Relaxed structures: ScHfSi

Films of ScHfSi with (10-10) faces were cut to different thicknesses. Each has the bulk's composition, and bare surfaces. Indices refer to the conventional cell of the ordered crystal (P63/mmc). The in-plane lattice was held at the bulk's, and all atoms relaxed.

The (10-10) surface of ScHfSi (P63/mmc), 4.0 Å film, relaxed in PBEsol (VASP):
6
Lattice="4.6604 0 0 0 5.7265 0 0 0 15.6875" pbc="T T F"
Sc 0 1.432 6.168
Si 0 4.295 6.832
Hf 2.33 0 7.844
Hf 2.33 2.863 7.844
Si 0 1.432 8.856
Sc 0 4.295 9.519

The (10-10) surface of ScHfSi (P63/mmc), 8.1 Å film, relaxed in PBEsol (VASP):
12
Lattice="4.6604 0 0 0 5.7265 0 0 0 19.7188" pbc="T T F"
Sc 0 1.432 6.184
Si 0 4.295 6.637
Hf 2.33 0.01 7.732
Hf 2.33 2.853 7.732
Si 0 1.432 8.963
Sc 0 4.295 9.307
Sc 2.33 1.432 10.412
Si 2.33 4.295 10.756
Hf 0 2.874 11.986
Hf 0 5.716 11.986
Si 2.33 1.432 13.082
Sc 2.33 4.295 13.535

The (10-10) surface of ScHfSi (P63/mmc), 12.1 Å film, relaxed in PBEsol (VASP):
18
Lattice="4.6604 0 0 0 5.7265 0 0 0 23.75" pbc="T T F"
Sc 0 1.432 6.24
Si 0 4.295 6.603
Hf 2.33 0.01 7.766
Hf 2.33 2.853 7.766
Si 0 1.432 9.016
Sc 0 4.295 9.242
Sc 2.33 1.432 10.474
Si 2.33 4.295 10.57
Hf 0 0 11.875
Hf 0 2.863 11.875
Si 2.33 1.432 13.18
Sc 2.33 4.295 13.276
Sc 0 1.432 14.508
Si 0 4.295 14.735
Hf 2.33 2.873 15.984
Hf 2.33 5.716 15.984
Si 0 1.432 17.147
Sc 0 4.295 17.51

The (10-10) surface of ScHfSi (P63/mmc), 16.1 Å film, relaxed in PBEsol (VASP):
24
Lattice="4.6604 0 0 0 5.7265 0 0 0 27.7813" pbc="T T F"
Sc 0 1.432 6.248
Si 0 4.295 6.603
Hf 2.33 0.007 7.779
Hf 2.33 2.857 7.779
Si 0 1.432 9.024
Sc 0 4.295 9.239
Sc 2.33 1.432 10.481
Si 2.33 4.295 10.536
Hf 0 0.004 11.882
Hf 0 2.86 11.882
Si 2.33 1.432 13.186
Sc 2.33 4.295 13.224
Sc 0 1.432 14.557
Si 0 4.295 14.595
Hf 2.33 2.867 15.899
Hf 2.33 5.723 15.899
Si 0 1.432 17.245
Sc 0 4.295 17.3
Sc 2.33 1.432 18.542
Si 2.33 4.295 18.757
Hf 0 2.87 20.003
Hf 0 5.72 20.003
Si 2.33 1.432 21.178
Sc 2.33 4.295 21.533
